Relaxed structures: CuGaSe2

One point defect at a time was put into CuGaSe2: Cu vacancy; Ga vacancy; Cu-on-Se antisite. The perfect cell has 32 atoms. Its lattice was held, and the atoms relaxed.

A neutral Cu vacancy in CuGaSe2 (I-42d), 32-atom cell, relaxed in PBE (VASP):
{"group": "I-4", "cell": {"a": 8.03, "c": 22.537}, "sites": [["Cu", "2a", 0, 0, 0], ["Cu", "2c", 0, 0.5, 0.25], ["Cu", "2d", 0, 0.5, 0.75], ["Cu", "8g", 0.2418, 0.7502, 0.6227], ["Ga", "4e", 0, 0, 0.2502], ["Ga", "4f", 0, 0.5, 0.5041], ["Ga", "8g", 0.2457, 0.2522, 0.6231], ["Se", "8g", 0.001, 0.2381, 0.5592], ["Se", "8g", 0.0023, 0.2531, 0.3131], ["Se", "8g", 0.0045, 0.7511, 0.0623], ["Se", "8g", 0.0047, 0.2531, 0.813]]}

A neutral Ga vacancy in CuGaSe2 (I-42d), 32-atom cell, relaxed in PBE (VASP):
{"group": "I-4", "cell": {"a": 8.03, "c": 22.537}, "sites": [["Cu", "4e", 0, 0, 0.2512], ["Cu", "4f", 0, 0.5, 0.5073], ["Cu", "8g", 0.2421, 0.2522, 0.6233], ["Ga", "2a", 0, 0, 0], ["Ga", "2c", 0, 0.5, 0.25], ["Ga", "2d", 0, 0.5, 0.75], ["Ga", "8g", 0.2379, 0.7465, 0.6214], ["Se", "8g", 0.0015, 0.7526, 0.3138], ["Se", "8g", 0.0015, 0.2547, 0.0621], ["Se", "8g", 0.0037, 0.7548, 0.8124], ["Se", "8g", 0.0059, 0.2413, 0.5595]]}

A neutral Cu-on-Se antisite in CuGaSe2 (I-42d), 32-atom cell, spin-polarized, relaxed in PBE (VASP):
32
Lattice="5.6779 -5.6779 0 5.6779 5.6779 0 0 5.6779 11.2684" pbc="T T T"
Cu 5.698 0.007 0.06
Cu 5.488 5.508 0.15
Se 7.133 -1.444 1.362
Se 9.977 1.487 1.407
Se 7.132 4.336 1.399
Se 4.388 1.464 1.467
Cu 5.719 -2.767 2.803
Ga 8.505 0.013 2.78
Ga 2.907 0.087 2.84
Cu 5.734 2.937 2.84
Se 4.258 -1.441 4.226
Se 1.402 1.488 4.231
Se 7.115 1.488 4.22
Se 4.258 4.282 4.226
Ga 5.609 0.087 5.611
Cu 2.783 2.937 5.612
Cu 8.475 2.91 5.648
Ga 5.689 5.691 5.671
Se 4.128 1.464 6.984
Se 4.217 7.165 7.044
Se 7.062 4.234 7.089
Se 1.385 4.336 7.052
Cu 3.029 5.508 8.301
Cu 8.497 5.685 8.391
Ga 5.668 8.556 8.499
Ga 5.754 2.595 8.55
Se 9.875 4.29 9.849
Cu 7.097 1.099 9.86
Se 4.32 4.29 9.871
Se 7.097 7.079 9.86
Ga 2.849 2.878 11.221
Ga 2.763 8.273 11.17
